Relaxed structures: NbMoO5

Biaxial strain was applied to NbMoO5 in the (010) plane. Positive strain is tensile. Indices refer to the conventional cell of the ordered crystal (Amm2). The atoms and the rest of the lattice relaxed, so that the only stress is the imposed one.

NbMoO5 (Amm2), -1% biaxial strain in the (010) plane, spin-polarized, relaxed in PBEsol (VASP):
{"group": "Amm2", "cell": {"a": 3.758, "b": 3.856, "c": 12.733}, "sites": [["Mo", "2a", 0, 0, 0.8442], ["Nb", "2a", 0, 0, 0.1398], ["O", "2a", 0, 0, 0.3317], ["O", "2a", 0, 0, 0.682], ["O", "2a", 0, 0, 0.9971], ["O", "2b", 0.5, 0, 0.1608], ["O", "2b", 0.5, 0, 0.8444]]}

NbMoO5 (Amm2), +1% biaxial strain in the (010) plane, spin-polarized, relaxed in PBEsol (VASP):
{"group": "Amm2", "cell": {"a": 3.833, "b": 3.809, "c": 12.99}, "sites": [["Mo", "2a", 0, 0, 0.3466], ["Nb", "2a", 0, 0, 0.6378], ["O", "2a", 0, 0, 0.1865], ["O", "2a", 0, 0, 0.4974], ["O", "2a", 0, 0, 0.8328], ["O", "2b", 0.5, 0, 0.3467], ["O", "2b", 0.5, 0, 0.6522]]}

NbMoO5 (Amm2), +2% biaxial strain in the (010) plane, spin-polarized, relaxed in PBEsol (VASP):
{"group": "Amm2", "cell": {"a": 3.871, "b": 3.786, "c": 13.119}, "sites": [["Mo", "2a", 0, 0, 0.1534], ["Nb", "2a", 0, 0, 0.8644], ["O", "2a", 0, 0, 0.0027], ["O", "2a", 0, 0, 0.3117], ["O", "2a", 0, 0, 0.6631], ["O", "2b", 0.5, 0, 0.1534], ["O", "2b", 0.5, 0, 0.8513]]}

NbMoO5 (Amm2), +2% biaxial strain in the (010) plane, other dimensions held, spin-polarized, relaxed in PBEsol (VASP):
{"group": "Amm2", "cell": {"a": 3.871, "b": 3.833, "c": 13.119}, "sites": [["Mo", "2a", 0, 0, 0.1533], ["Nb", "2a", 0, 0, 0.863], ["O", "2a", 0, 0, 0.0021], ["O", "2a", 0, 0, 0.3127], ["O", "2a", 0, 0, 0.6659], ["O", "2b", 0.5, 0, 0.1532], ["O", "2b", 0.5, 0, 0.8499]]}
